Crystal record: YInSTe (R3m)

The starting structure is a calculated one from the Alexandria database (agm005197976).

Method
The geometry is from r2SCAN (VASP, 450 eV cutoff) under symmetry constraints. Single-point runs followed with the hybrid HSE06 (VASP).

Computing times, on virtual CPUs of a shared Intel Xeon server
Method | k-points | One run
r2SCAN (VASP) | 8×8×8 | not given
rSCAN (GPAW) | 8×8×8 | 15 min on 2 CPUs
HSE06 (VASP) | 4×4×4 | not given
M06 (VASP) | 4×4×4 | not given
One run is the wall time to compute the 4-atom cell from scratch, at fixed geometry with those k-points, plus any analysis of its bands, orbitals and charges, which differs between methods.

Spin-orbit coupling is left out of the gap, though the crystal holds Te. The formation energy's elemental references include the S8 molecule. A mobility here is the drift mobility that phonons alone allow, with no impurities, defects or alloy disorder; a Hall mobility can be 0.6 to 2 times that. It is from the Boltzmann equation at the r2SCAN geometry, with bands fitted to a separate HSE06 run and spin–orbit coupling added. The phonons and couplings are PBEsol's, as the program for them takes no meta-GGA. The phonons are adjusted to match the speeds of sound and zone-centre vibrations of r2SCAN (VASP), and PBEsol's permittivity is lowered by a rule tuned to measured ones. In tests with r2SCAN the mobility was 0.7 to 1.2 times the highest measured one for the purest crystals (Si, Ge, GaAs and InP). Across 33 crystals this ratio was typically 1.3, as it was with PBEsol, and between 0.8 and 5 in four cases out of five. A change of under about 10% can be numerical.

Properties
Property | Method and value
Band gap (eV) | r2SCAN gives 1.22, HSE06 gives 1.48
Formation energy (eV/atom) | r2SCAN gives −1.381
Volume per atom (Å³) | r2SCAN gives 30.68
Hole mobility at 300 K (mean over directions), in cm²/(V s) | r2SCAN gives 114.7

In r2SCAN the gap is indirect; the valence edge is mainly Te p, S p and In s. M06 typically makes a semiconductor's gap 0.5 eV too wide. The hybrid M06 in the program VASP disagrees on the band gap, giving 2.19 eV. PBEsol in the program Quantum ESPRESSO disagrees on the band gap, giving 0.53 eV.

Stability
At 0 K, r2SCAN finds no imaginary vibration at the zone centre.

Structure
The crystal is trigonal (R3m). Its primitive cell in extended XYZ format, in Å:
4
Lattice="-2.1073 3.65 0 2.1073 3.65 0 -2.1073 -1.2167 -7.9787" pbc="T T T"
S 0 4.867 -1.175
Y 0 2.433 -7.976
In -2.107 3.65 -3.901
Te -2.107 1.217 -5.958